Crystal record: NaYFe6O8 (R-3)

The starting structure is that of NaErPd6O8 (Pm-3), with Pd replaced by Fe, and Er replaced by Y.

VASP relaxed the atoms and the lattice in PBE+U, with PBE PAW potentials (O, Na_pv, Fe_pv, Y_sv), a 520 eV cutoff, Gaussian smearing of 0.05 eV, U = 5.3 eV on Fe d and 4×4×4 k-points along the computed cell's own vectors. r2SCAN was run once at that geometry, with no U, from the same starting spins. The spins are collinear and spin–orbit coupling is left out, so no moment has an orbital part. An atom's moment is the part within a sphere round it, so the atoms' moments needn't add up to the cell's. In a test, such moments on V to Ni lay typically 0.2 to 0.4 μB from measured ordered moments. In a test, a search of spin orders like the one below ended with antiparallel spins for three in four known antiferromagnets, and with parallel ones for seven in eight ferromagnets.

Computing times, on virtual CPUs of a shared server
Method | k-points | Work | Runs | Total CPU time
PBE+U (VASP) | 4×4×4 | 1 cell of 16 atoms, relaxed | 6 | 57 min
r2SCAN (VASP) | 4×4×4 | 1 cell of 16 atoms, fixed geometry | 1 | 15 min
A total includes any relaxation, mostly from another method's geometry, and further runs for band edges, spin states, other properties or references, whose cells and meshes can differ.

The relaxed crystal lies within 0.1 Å of the higher symmetry Pm-3. In a test of crystals so near a higher symmetry, about one in twenty had stopped over 1 meV per atom short of its minimum. The PBE+U formation energy is against the pure elements, each relaxed by the same method but with no U on Fe. It includes the fitted corrections of Wang et al. (2021) that the Materials Project uses: −0.687 eV for each O and −2.256 eV for each Fe. In a test on known compounds, such values lay typically 0.05 eV per atom from measured enthalpies, and over 0.18 in one case of ten. It doesn't show whether the crystal is stable against other compounds.

The crystal is trigonal (R-3). Its 16-atom cell in extended XYZ format, in Å:
16
Lattice="5.7886 -0.0085 -0.0085 -0.0085 5.7886 -0.0085 -0.0085 -0.0085 5.7886" pbc="T T T"
O 1.39 1.39 1.39
O 4.381 4.381 4.381
O 4.394 4.374 1.383
O 4.374 1.383 4.394
O 1.377 1.397 4.388
O 1.397 4.388 1.377
O 1.383 4.394 4.374
O 4.388 1.377 1.397
Na 2.886 2.886 2.886
Fe 1.468 5.78 2.887
Fe 4.304 -0.009 2.885
Fe 2.887 1.468 5.78
Fe 2.885 4.304 -0.009
Fe 5.78 2.887 1.468
Fe -0.009 2.885 4.304
Y 0 0 0

Spin moments in μB, in the same order of atoms:
PBE+U: 0.12 −0.12 −0.04 −0.04 0.04 0.04 −0.04 0.04 0.00 3.73 −3.73 3.73 −3.73 3.73 −3.73 0.00
r2SCAN: 0.21 −0.20 −0.07 −0.07 0.07 0.07 −0.07 0.07 0.00 3.61 −3.61 3.61 −3.61 3.61 −3.61 0.00

Net spin moment of the 16-atom cell: PBE+U gives 0.00 μB, r2SCAN gives 0.00 μB
Formation energy: PBE+U gives −1.816 eV/atom
Volume: PBE+U gives 12.12 Å³ per atom

In PBE+U the state given has antiparallel spins that cancel, and a gap at the computed k-points. Its spins started with sizes of 5 μB on Fe. The crystal was first relaxed from a start with parallel spins, and two other patterns of signs were then tried at that geometry. The lower lay 58 meV per atom of Fe below the first state, so it was relaxed in its turn and is the one given. The first had parallel spins, with a net moment of 24.00 μB for this cell. An order that wasn't tried may lie lower. The relaxation kept the symmetry of the atoms and their starting spins. Any distortions of under 0.02 Å were then averaged out. The crystal started in the space group Pm-3 and ended in R-3. That change may belong to this one state at 0 K, and need not be seen in a sample.